Relaxed structures: Al3GaAs4

One point defect at a time was put into Al3GaAs4: Al vacancy; Ga interstitial. The perfect cell has 32 atoms. Its lattice was held, and the atoms relaxed.

A neutral Al vacancy in Al3GaAs4 (P-43m), 32-atom cell, spin-polarized, relaxed in PBEsol (GPAW):
{"group": "I-42m", "cell": {"a": 11.372, "c": 11.372}, "sites": [["Al", "2b", 0, 0, 0.5], ["Al", "4c", 0, 0.5, 0], ["Al", "16j", 0.0014, 0.2462, 0.754], ["As", "8i", 0.1147, 0.1147, 0.8856], ["As", "8i", 0.1255, 0.1255, 0.3739], ["As", "16j", 0.1252, 0.374, 0.6263], ["Ga", "8i", 0.2463, 0.2463, 0.9982]]}

A neutral Ga interstitial in Al3GaAs4 (P-43m), 32-atom cell, relaxed in PBEsol (GPAW):
{"group": "R3m", "cell": {"a": 16.083, "c": 9.849}, "sites": [["Al", "9b", 0.088, 0.176, 0.9033], ["Al", "9b", 0.1699, 0.0849, 0.5764], ["Al", "18c", 0.0002, 0.2511, 0.2418], ["As", "3a", 0, 0, 0.5124], ["As", "9b", 0.085, 0.17, 0.1603], ["As", "9b", 0.1681, 0.084, 0.825], ["As", "9b", 0.1696, 0.3392, 0.8208], ["As", "18c", 0.0838, 0.416, 0.1571], ["Ga", "3a", 0, 0, 0.0056], ["Ga", "3a", 0, 0, 0.2675], ["Ga", "9b", 0.0019, 0.5009, 0.238]]}
